Computed properties of Mg3Hf2TiIr3Al3 (Imm2)

Mg3Hf2TiIr3Al3 was derived from MgTiIrAl (F-43m) by replacing 66.7% of the Ti by Hf in an ordered pattern.

Structure relaxed by r2SCAN in our DFT code. Also run on that structure: G0W0@PBE (VASP). Relaxed separately: PBEsol (our DFT code).

Computing times, on virtual CPUs of a shared AMD EPYC server
Method | k-points | One run
r2SCAN (our DFT code) | 6×6×6 | 2.5 min on 1 CPU
PBEsol (our DFT code) | 6×6×6 | 91 s on 1 CPU
DSH (VASP) | 3×3×3 | not given
HSE06 (our DFT code) | 3×3×3 | 92 s on 1 CPU
G0W0@PBE (VASP) | 4×4×4 | not given
QSGW (VASP) | 2×2×2 | not given
One run is the wall time to compute the 12-atom cell from scratch, at fixed geometry with those k-points, plus any analysis of its bands, orbitals and charges, which differs between methods. One run of DSH (VASP) leaves out the run for its permittivity.

The G0W0@PBE gap is rough, as its basis and k-mesh aren't fully converged. Spin-orbit coupling is left out of the properties listed below, though the crystal holds Ir. A static permittivity above about 25 can be sensitive to the pseudopotentials for Hf and Ti. Programs then differ by 10 to 40%, and two that agree can share an error.

The crystal is orthorhombic (Imm2). Its primitive cell in fractional coordinates:
a, b, c = 4.477, 6.341, 7.753 Å; α, β, γ = 65.86°, 106.78°, 90°
Mg 0.994 0.0154 0.9881
Mg 0.3333 0.6488 0.6667
Mg 0.6726 0.3368 0.3453
Al 0.5032 0.2483 0.0065
Al 0.8333 0.9124 0.6667
Al 0.1634 0.5881 0.3269
Hf 0.4987 0.7507 0.9974
Hf 0.168 0.0815 0.3359
Ti 0.8333 0.4191 0.6667
Ir 0.9971 0.4978 0.9942
Ir 0.3333 0.1758 0.6667
Ir 0.6696 0.8254 0.3391

At 0 K, r2SCAN finds no imaginary vibration at the zone centre.

Band gap (eV): r2SCAN gives 1.24, G0W0@PBE gives 1.43, PBEsol gives 1.06
Formation energy (eV/atom): r2SCAN gives −0.713, PBEsol gives −0.622
Volume per atom (Å³): r2SCAN gives 15.88, PBEsol gives 15.72
Mean static permittivity: r2SCAN gives 34.5
Bulk modulus (GPa): PBEsol gives 156

In r2SCAN the gap is indirect. QSGW tends to overestimate gaps. The self-consistent QSGW in the program VASP gives a band gap of 1.57 eV.